Relaxed structures: Ga2InN3

In Ga2InN3, one N atom in 12 (site 1 of 4) was replaced by P or As. All runs used one cell of 24 atoms, in which the atoms and the lattice relaxed.

P substituting for N (site 1 of 4) in Ga2InN3 (R3), 1 in 12, relaxed in r2SCAN (VASP):
24
Lattice="0 0 -5.836 0 -5.0541 -2.918 -10.8878 1.6847 2.918" pbc="T T T"
Ga -0.022 -5.048 -6.866
Ga -0.022 -1.638 -6.775
Ga -8.201 -3.369 -5.836
N -6.121 -3.369 -5.836
In -2.619 -3.369 -5.836
N -0.481 -3.369 -5.836
N -8.966 -3.345 -4.051
Ga -5.362 -3.13 -4.019
Ga -0.022 -3.422 -3.867
N -3.405 -3.192 -3.872
N -8.966 0.127 -3.789
N -3.405 -0.105 -3.746
Ga -5.362 -0.008 -3.619
In -8.228 -1.685 -2.918
N -6.05 -1.685 -2.918
Ga -2.648 -1.685 -2.918
N -0.628 -1.685 -2.918
Ga -5.362 -1.916 -1.116
N -3.405 -1.758 -1.136
N -8.966 -1.836 -0.914
In -8.398 0 0
P -5.966 0 0
In -2.87 0 0
N -0.682 0 0

P substituting for N (site 1 of 4) in Ga2InN3 (R3), 1 in 12, relaxed in PBEsol (VASP):
24
Lattice="0 0 -5.8193 0 -5.0396 -2.9096 -10.864 1.6799 2.9096" pbc="T T T"
Ga -0.022 -5.035 -6.846
Ga -0.022 -1.633 -6.757
Ga -8.181 -3.36 -5.819
N -6.113 -3.36 -5.819
In -2.611 -3.36 -5.819
N -0.478 -3.36 -5.819
N -8.947 -3.336 -4.04
Ga -5.351 -3.114 -4.013
Ga -0.022 -3.411 -3.856
N -3.399 -3.181 -3.861
N -8.947 0.127 -3.779
N -3.399 -0.105 -3.734
Ga -5.351 -0.007 -3.6
In -8.21 -1.68 -2.91
N -6.04 -1.68 -2.91
Ga -2.638 -1.68 -2.91
N -0.628 -1.68 -2.91
Ga -5.351 -1.918 -1.116
N -3.399 -1.753 -1.134
N -8.947 -1.831 -0.91
In -8.372 0 0
P -5.945 0 0
In -2.867 0 0
N -0.683 0 0

As substituting for N (site 1 of 4) in Ga2InN3 (R3), 1 in 12, relaxed in r2SCAN (VASP):
24
Lattice="0 0 -5.858 0 -5.0732 -2.929 -10.9113 1.6911 2.929" pbc="T T T"
Ga -0.027 -5.057 -6.898
Ga -0.027 -1.644 -6.789
Ga -8.223 -3.382 -5.858
N -6.13 -3.382 -5.858
In -2.617 -3.382 -5.858
N -0.481 -3.382 -5.858
N -8.994 -3.346 -4.071
Ga -5.356 -3.1 -4.059
Ga -0.027 -3.446 -3.887
N -3.398 -3.195 -3.89
N -3.398 -0.107 -3.75
N -8.994 0.126 -3.791
Ga -5.356 -0.008 -3.584
In -8.242 -1.691 -2.929
N -6.059 -1.691 -2.929
Ga -2.636 -1.691 -2.929
N -0.615 -1.691 -2.929
Ga -5.356 -1.965 -1.144
N -3.398 -1.772 -1.146
N -8.994 -1.853 -0.924
In -8.483 0 0
As -5.989 0 0
In -2.889 0 0
N -0.695 0 0

As substituting for N (site 1 of 4) in Ga2InN3 (R3), 1 in 12, relaxed in PBEsol (VASP):
24
Lattice="0 0 -5.8408 0 -5.0583 -2.9204 -10.89 1.6861 2.9204" pbc="T T T"
Ga -0.028 -5.044 -6.877
Ga -0.028 -1.639 -6.77
Ga -8.205 -3.372 -5.841
N -6.124 -3.372 -5.841
In -2.608 -3.372 -5.841
N -0.478 -3.372 -5.841
N -8.978 -3.337 -4.06
Ga -5.345 -3.081 -4.055
Ga -0.028 -3.434 -3.875
N -3.393 -3.183 -3.879
N -8.978 0.126 -3.78
N -3.393 -0.107 -3.738
Ga -5.345 -0.006 -3.561
In -8.227 -1.686 -2.92
N -6.052 -1.686 -2.92
Ga -2.626 -1.686 -2.92
N -0.614 -1.686 -2.92
Ga -5.345 -1.971 -1.145
N -3.393 -1.768 -1.144
N -8.978 -1.848 -0.921
In -8.459 0 0
As -5.968 0 0
In -2.888 0 0
N -0.698 0 0
